Relaxed structures: PtPdTe3Se

Sheets with different numbers of (0001) layers were taken from layered PtPdTe3Se, stacked as in the bulk. Each sheet stands free in vacuum, and its atoms and in-plane lattice relaxed.

PtPdTe3Se (P3m1), relaxed in rVV10:
{"group": "P3m1", "cell": {"a": 4.07, "c": 10.452}, "sites": [["Pd", "1a", 0, 0, 0.011], ["Pt", "1a", 0, 0, 0.4934], ["Se", "1b", "1/3", "2/3", 0.131], ["Te", "1b", "1/3", "2/3", 0.629], ["Te", "1c", "2/3", "1/3", 0.3565], ["Te", "1c", "2/3", "1/3", 0.8792]]}

A sheet of PtPdTe3Se (P3m1), 1 layer, relaxed in r2SCAN+D3(BJ):
6
Lattice="3.9503 0 0 -1.9752 3.4211 0 0 0 21.0942" pbc="T T F"
Te 1.975 1.14 6.528
Pt 0 0 7.959
Te 0 2.281 9.346
Te 1.975 1.14 11.979
Pd 0 0 13.306
Se 0 2.281 14.557

A sheet of PtPdTe3Se (P3m1), 1 layer, relaxed in rVV10:
6
Lattice="4.0292 0 0 -2.0146 3.4894 0 0 0 21.0942" pbc="T T F"
Te 2.015 1.163 6.426
Pt 0 0 7.885
Te 0 2.326 9.305
Te 2.015 1.163 12.023
Pd 0 0 13.382
Se 0 2.326 14.655

A sheet of PtPdTe3Se (P3m1), 2 layers, relaxed in r2SCAN+D3(BJ):
12
Lattice="3.9683 0 0 -1.9841 3.4366 0 0 0 31.546" pbc="T T F"
Te 1.984 1.146 6.723
Pt 0 0 8.139
Te 0 2.291 9.525
Te 1.984 1.146 12.042
Pd 0 0 13.411
Se 0 2.291 14.654
Te 1.984 1.146 16.903
Pt 0 0 18.314
Te 0 2.291 19.702
Te 1.984 1.146 22.258
Pd 0 0 23.578
Se 0 2.291 24.812

A sheet of PtPdTe3Se (P3m1), 2 layers, relaxed in rVV10:
12
Lattice="4.0499 0 0 -2.025 3.5073 0 0 0 31.546" pbc="T T F"
Te 2.025 1.169 6.454
Pt 0 0 7.898
Te 0 2.338 9.315
Te 2.025 1.169 11.948
Pd 0 0 13.346
Se 0 2.338 14.618
Te 2.025 1.169 16.941
Pt 0 0 18.39
Te 0 2.338 19.814
Te 2.025 1.169 22.461
Pd 0 0 23.811
Se 0 2.338 25.065

A sheet of PtPdTe3Se (P3m1), 3 layers, relaxed in r2SCAN+D3(BJ):
18
Lattice="3.9739 0 0 -1.9869 3.4415 0 0 0 41.9977" pbc="T T F"
Te 1.987 1.147 6.882
Pt 0 0 8.296
Te 0 2.294 9.678
Te 1.987 1.147 12.198
Pd 0 0 13.556
Se 0 2.294 14.799
Te 1.987 1.147 17.058
Pt 0 0 18.462
Te 0 2.294 19.856
Te 1.987 1.147 22.342
Pd 0 0 23.708
Se 0 2.294 24.939
Te 1.987 1.147 27.208
Pt 0 0 28.615
Te 0 2.294 29.999
Te 1.987 1.147 32.565
Pd 0 0 33.881
Se 0 2.294 35.114

A sheet of PtPdTe3Se (P3m1), 3 layers, relaxed in rVV10:
18
Lattice="4.0567 0 0 -2.0283 3.5132 0 0 0 41.9977" pbc="T T F"
Te 2.028 1.171 6.463
Pt 0 0 7.903
Te 0 2.342 9.316
Te 2.028 1.171 11.951
Pd 0 0 13.337
Se 0 2.342 14.608
Te 2.028 1.171 16.942
Pt 0 0 18.381
Te 0 2.342 19.81
Te 2.028 1.171 22.403
Pd 0 0 23.798
Se 0 2.342 25.059
Te 2.028 1.171 27.399
Pt 0 0 28.841
Te 0 2.342 30.259
Te 2.028 1.171 32.915
Pd 0 0 34.261
Se 0 2.342 35.512
